Crystal record: Sn2Si3CGe4 (R3m)

The starting structure is that of SiGe (F-43m), with 1/5 of the Ge replaced by C and 2/5 of the Si replaced by Sn in one ordered arrangement.

Method
PBEsol: plane-wave DFT (VASP), gave the structure
PET-MAD-S 1.6: machine-learned potential, relaxed for itself

Computing times, on virtual CPUs of a shared server
Method | k-points | One run
PBEsol (VASP) | 9×9×9 | 3 min on 6 CPUs
r2SCAN (VASP) | 9×9×9 | 5.7 min on 4 CPUs
PET-MAD-S 1.6 | n/a | under 1 s on 1 CPU
One run is the wall time to compute the 10-atom cell from scratch, at fixed geometry with those k-points, plus any analysis of its bands, orbitals and charges, which differs between methods.

A machine-learned potential finds that this structure, once disturbed, distorts and gains at least 120 meV per atom. The density of states is a broadened average over interpolated bands, and can be 20% or more from the value at the Fermi level itself. The formation energy's elemental references include diamond-cubic C.

Structure
The crystal is trigonal (R3m). Its primitive cell in POSCAR format:
Sn2Si3CGe4
1.0
-3.9073 0 0
1.9537 -3.3838 0
1.9537 1.128 16.2894
C Si Ge Sn
1 3 4 2
Direct
0.8966 0.4483 0.3449
0.2004 0.6002 0.8007
0.5814 0.7907 0.3721
0.8191 0.4096 0.2287
0.2975 0.6488 0.9462
0.501 0.2505 0.7514
0.6788 0.8394 0.5182
0.1196 0.0598 0.1793
0.0124 0.0062 0.0186
0.3932 0.1966 0.5898

Properties
Property | Method and value
Formation energy (eV/atom) | PBEsol gives 0.344, PET-MAD-S 1.6 gives 0.357
Volume per atom (Å³) | PBEsol gives 21.54, PET-MAD-S 1.6 gives 21.77
Bulk modulus (GPa) | PET-MAD-S 1.6 gives 71
Density of states at E_F (states/eV per atom) | PBEsol gives 0.16

It has no band gap in PBEsol. With 11×11×11 k-points in place of 9×9×9, PBEsol gives a density of states at E_F of 0.20 states/eV per atom.

Stability
At 0 K, PET-MAD-S 1.6 finds it unstable, with imaginary vibration in a supercell of 40 atoms (down to 120i cm⁻¹). In PBEsol it is unstable against its elements.